Relaxed structures: CaCN2

In CaCN2, every Ca atom was replaced by Mg or Sr. Each began in the structure of CaCN2, and the atoms and the lattice relaxed within its symmetry.

MgCN2 (R-3m), relaxed in PBE (VASP):
{"group": "R-3m", "cell": {"a": 3.298, "c": 14.202}, "sites": [["C", "3b", 0, 0, 0.5], ["Mg", "3a", 0, 0, 0], ["N", "6c", 0, 0, 0.4132]]}

MgCN2 (R-3m), relaxed in optB88-vdW (CP2K):
{"group": "R-3m", "cell": {"a": 3.306, "c": 14.211}, "sites": [["C", "3b", 0, 0, 0.5], ["Mg", "3a", 0, 0, 0], ["N", "6c", 0, 0, 0.4128]]}

SrCN2 (R-3m), relaxed in PBE (VASP):
{"group": "R-3m", "cell": {"a": 4.007, "c": 15.181}, "sites": [["C", "3b", 0, 0, 0.5], ["N", "6c", 0, 0, 0.4184], ["Sr", "3a", 0, 0, 0]]}

SrCN2 (R-3m), relaxed in optB88-vdW (CP2K):
{"group": "R-3m", "cell": {"a": 3.981, "c": 15.213}, "sites": [["C", "3b", 0, 0, 0.5], ["N", "6c", 0, 0, 0.4181], ["Sr", "3a", 0, 0, 0]]}

SrCN2 (R-3m), held on the lattice of CaCN2, relaxed in PBE (VASP):
{"group": "R-3m", "cell": {"a": 3.722, "c": 14.869}, "sites": [["C", "3b", 0, 0, 0.5], ["N", "6c", 0, 0, 0.4176], ["Sr", "3a", 0, 0, 0]]}
